Ir4CuAl3 (P4/mmm)

This crystal was modelled from Ni4CuAl3 (P4/mmm) by replacing Ni by Ir.

How was it computed?
Structure relaxed by r2SCAN in our DFT code. Relaxed separately: PBEsol (our DFT code).

Computing times, on virtual CPUs of a shared AMD EPYC server
Method | k-points | One run
r2SCAN (our DFT code) | 12×12×3 | 39 s on 1 CPU
PBEsol (our DFT code) | 12×12×3 | 21 s on 1 CPU
r2SCAN+rVV10 (VASP) | 12×12×3 | not given
TM (VASP) | 12×12×3 | not given
HSE06 (our DFT code) | 10×10×3 | 40 s on 4 CPUs
HSE12s (our DFT code) | 10×10×3 | 43 s on 4 CPUs
One run is the wall time to compute the 8-atom cell from scratch, at fixed geometry with those k-points, plus any analysis of its bands, orbitals and charges, which differs between methods.

The resistivity is only the part that phonons cause in a perfect, ordered crystal, by the Boltzmann equation with harmonic phonons and no thermal expansion. In tests, half of 74 compounds measured 1.1 to 2 times r2SCAN's value, or 1.2 to 2.1 times PBEsol's, in part from their defects. A quarter measured more, carbides often several times as much, and a few about a third less than was computed. Spin-orbit coupling is left out, and can matter with Ir: in tests with Ta, W, Re, Ir and Pt, leaving it out put the resistivity 4 to 36% low. The mean over directions is the inverse of the mean conductivity, and is near a polycrystal's value.

What does the calculation predict?
Formation energy (eV/atom): r2SCAN gives −0.757, PBEsol gives −0.661
Volume per atom (Å³): r2SCAN gives 13.27, PBEsol gives 13.19
Resistivity from phonons at 300 K (mean over directions), in μΩ cm: r2SCAN gives 7.08, PBEsol gives 8.26
Bulk modulus (GPa): PBEsol gives 250

It has no band gap in r2SCAN, and the states at the Fermi level are mainly Ir d. It has none in HSE06 or HSE12s either.

What is known of its stability?
At 0 K, r2SCAN finds no imaginary vibration in a supercell of 400 atoms.

Where are the atoms?
data_Ir4CuAl3
_symmetry_space_group_name_H-M 'P4/mmm'
_symmetry_Int_Tables_number 123
_cell_length_a 2.987
_cell_length_b 2.987
_cell_length_c 11.902
_cell_angle_alpha 90
_cell_angle_beta 90
_cell_angle_gamma 90
loop_
_atom_site_label
_atom_site_fract_x
_atom_site_fract_y
_atom_site_fract_z
Al1 0.5 0.5 0.5
Al2 0.5 0.5 0.2441
Ir1 0 0 0.1272
Ir2 0 0 0.3758
Cu1 0.5 0.5 0